Relaxed structures: Cd5SSe4

The amount of Br in Cd5SSe4 was varied, by putting it in place of one Se atom (site 1 of 2) in cells of 20 and 10 atoms. In each cell the atoms and the lattice relaxed.

Cd5SSe4 (Imm2), relaxed in LDA (SIESTA):
{"group": "Imm2", "cell": {"a": 4.2, "b": 21.023, "c": 5.934}, "sites": [["Cd", "2a", 0, 0, 0.9807], ["Cd", "4d", 0, 0.2006, 0.006], ["Cd", "4d", 0, 0.4046, 0.004], ["S", "2b", 0, 0.5, 0.2518], ["Se", "4d", 0, 0.0979, 0.2484], ["Se", "4d", 0, 0.3024, 0.2503]]}

Br substituting for Se (site 1 of 2) in Cd5SSe4 (Imm2), 12.5% Br, relaxed in r2SCAN (our DFT code):
20
Lattice="4.3336 0.0002 6.1344 4.3441 0.0005 -6.1418 2.173 10.8824 -3.0712" pbc="T T T"
Se 6.516 8.756 -7.733
Cd 4.353 4.34 -6.116
Cd 4.517 8.795 -6.008
Se 4.344 2.148 -4.601
Se 4.308 6.556 -4.616
Cd 6.508 6.313 -3.185
Cd 2.184 2.106 -3.051
Cd 6.502 2.097 -3.048
Cd 2.176 6.486 -2.999
Br 6.508 8.746 -1.577
S 2.152 0.017 -1.538
S 6.526 0.012 -1.536
Se 2.172 4.297 -1.518
Se 6.505 4.294 -1.511
Cd 4.338 0.215 -0.231
Cd 4.332 4.344 0.031
Cd 4.175 8.791 0.129
Se 4.369 6.556 1.531
Se 4.335 2.147 1.556
Cd 4.337 0.049 6.045

Br substituting for Se (site 1 of 2) in Cd5SSe4 (Imm2), 12.5% Br, relaxed in PBE (our DFT code):
20
Lattice="4.3785 -0.0006 6.1972 4.3892 0.001 -6.2047 2.1951 10.994 -3.1038" pbc="T T T"
Se 6.583 8.846 -7.807
Cd 4.399 4.387 -6.186
Cd 4.574 8.886 -6.056
Se 4.388 2.171 -4.654
Se 4.354 6.621 -4.661
Cd 6.576 6.373 -3.221
Cd 2.207 2.125 -3.088
Cd 6.569 2.115 -3.087
Cd 2.199 6.555 -3.03
S 2.178 0.021 -1.553
S 6.591 0.016 -1.552
Br 6.574 8.835 -1.582
Se 2.193 4.342 -1.541
Se 6.574 4.334 -1.532
Cd 4.383 0.22 -0.231
Cd 4.375 4.392 0.02
Cd 4.207 8.882 0.143
Se 4.413 6.62 1.547
Se 4.38 2.173 1.566
Cd 4.382 0.046 6.11

Br substituting for Se (site 1 of 2) in Cd5SSe4 (Imm2), 12.5% Br, relaxed in LDA (SIESTA):
20
Lattice="4.2258 0.0014 5.9817 4.2394 -0.0003 -5.9913 2.1211 10.6104 -2.9941" pbc="T T T"
Se 6.361 8.535 -7.561
Cd 4.245 4.248 -5.958
Cd 4.376 8.588 -5.903
Se 4.244 2.1 -4.484
Se 4.189 6.412 -4.505
Cd 6.348 6.18 -3.106
Cd 2.135 2.032 -2.976
Cd 6.343 2.044 -2.955
Cd 2.125 6.295 -2.905
Br 6.348 8.522 -1.562
S 2.094 0.007 -1.498
S 6.371 0.011 -1.493
Se 2.125 4.159 -1.462
Se 6.342 4.194 -1.467
Cd 4.23 0.179 -0.22
Cd 4.231 4.241 0.057
Cd 4.106 8.59 0.091
Se 4.225 2.081 1.528
Se 4.274 6.413 1.494
Cd 4.23 0.059 5.885

Br substituting for Se (site 1 of 2) in Cd5SSe4 (Imm2), 25% Br, relaxed in r2SCAN (our DFT code):
10
Lattice="4.3804 0 0 0 -0.0032 6.208 2.1902 -10.9446 3.1098" pbc="T T T"
Br 4.38 -2.151 1.399
Cd 2.19 -6.597 3.163
Cd 2.19 -2.093 3.277
Se 2.19 -8.772 4.732
Se 2.19 -4.379 4.664
Cd 4.38 -4.656 6.128
Cd 4.38 -8.816 6.256
S 4.38 -10.893 7.786
Se 4.38 -6.65 7.847
Cd 2.19 -10.679 9.101

Br substituting for Se (site 1 of 2) in Cd5SSe4 (Imm2), 25% Br, relaxed in PBE (our DFT code):
10
Lattice="4.4216 0 0 0 -0.0088 6.2713 2.2108 -11.094 3.1511" pbc="T T T"
Br 4.422 -2.176 1.458
Cd 2.211 -6.686 3.186
Cd 2.211 -2.13 3.352
Se 2.211 -4.448 4.715
Se 2.211 -8.887 4.768
Cd 4.422 -4.723 6.198
Cd 4.422 -8.942 6.311
S 4.422 -11.041 7.862
Se 4.422 -6.75 7.915
Cd 2.211 -10.831 9.201

Br substituting for Se (site 1 of 2) in Cd5SSe4 (Imm2), 25% Br, relaxed in LDA (SIESTA):
10
Lattice="4.2915 0 0 0 0.0076 6.0375 2.1457 -10.5937 3.0055" pbc="T T T"
Br 4.291 -2.094 1.327
Cd 2.146 -6.359 3.089
Cd 2.146 -1.989 3.087
Se 2.146 -4.184 4.528
Se 2.146 -8.49 4.612
Cd 4.291 -4.505 5.954
Cd 4.291 -8.547 6.087
S 4.291 -10.566 7.574
Se 4.291 -6.443 7.65
Cd 2.146 -10.341 8.841
